Relaxed structures: Li14MnCuO9

One point defect at a time was put into Li14MnCuO9: Li vacancy (site 3 of 6); Li vacancy (site 4 of 6). The perfect cell has 25 atoms. Its lattice was held, and the atoms relaxed.

Li14MnCuO9 (P3), spin-polarized, relaxed in PBEsol:
{"group": "P3", "cell": {"a": 5.747, "c": 7.911}, "sites": [["Cu", "1b", "1/3", "2/3", 0.2635], ["Li", "1a", 0, 0, 0.2595], ["Li", "1a", 0, 0, 0.7479], ["Li", "3d", 0.0553, 0.6996, 0.9129], ["Li", "3d", 0.0622, 0.3669, 0.5803], ["Li", "3d", 0.3581, 0.0351, 0.0989], ["Li", "3d", 0.379, 0.3243, 0.4015], ["Mn", "1c", "2/3", "1/3", 0.7447], ["O", "1a", 0, 0, 0.9981], ["O", "1b", "1/3", "2/3", 0.008], ["O", "1c", "2/3", "1/3", 0.9812], ["O", "3d", 0.0151, 0.3253, 0.3428], ["O", "3d", 0.3395, 0.3074, 0.6628]]}

A neutral Li vacancy (site 3 of 6) in Li14MnCuO9 (P3), 25-atom cell, spin-polarized, relaxed in PBEsol (doubtful: the result may have an error that comes from the set-up or the analysis):
24
Lattice="-2.8733 4.9767 0 -2.8733 -4.9767 0 0 0 7.9111" pbc="T T T"
O -5.575 0.076 0.153
O -2.966 -1.729 0.298
Li -3.556 0.132 0.618
Li -1.165 -1.287 0.711
Li -1.01 1.525 0.746
Li -5.507 -0.147 2.077
Li -1.798 -3.108 2.34
Cu -3.433 -1.508 2.382
O -3.614 0.354 2.609
O -3.625 -3.371 2.677
O -0.931 -1.501 2.706
Li -2.565 2.13 2.813
Li -1.772 0.097 3.197
Li -4.122 -0.163 4.381
Li -3.453 -3.088 4.56
Li -1.076 -1.613 4.588
O -1.684 0.326 5.171
O -2.113 3.071 5.385
O -4.519 1.436 5.501
Mn -2.772 1.512 5.988
Li -0.16 0.017 6.264
Li -2.051 -3.125 7.375
Li -4.639 -1.544 7.44
O -2.965 1.828 7.732

A neutral Li vacancy (site 4 of 6) in Li14MnCuO9 (P3), 25-atom cell, spin-polarized, relaxed in PBEsol (doubtful: the result may have an error that comes from the set-up or the analysis):
24
Lattice="-2.8733 4.9767 0 -2.8733 -4.9767 0 0 0 7.9111" pbc="T T T"
O -2.827 -4.797 0.018
O -3.138 -1.643 0.009
Li -3.858 0.098 0.837
Li -1.009 1.623 0.817
Cu -2.102 -1.637 1.494
Li -0.076 -0.034 2.058
O -3.738 -3.412 2.73
O -3.98 -0.105 2.744
Li -1.914 3.089 2.738
O -0.956 -1.552 2.87
Li -2.141 0.228 3.085
Li -4.564 1.634 3.082
Li -3.559 -3.207 4.521
Li -4.076 -0.366 4.53
Li -1.202 -1.463 4.651
O -4.594 1.593 5.302
O -1.807 0.241 5.393
O -2.317 3.258 5.431
Mn -2.865 1.617 5.873
Li -2.861 -4.86 6.107
Li -2.067 -3.091 7.362
Li -1.855 -0.3 7.38
Li -2.075 3.439 7.516
O -2.807 1.475 7.603
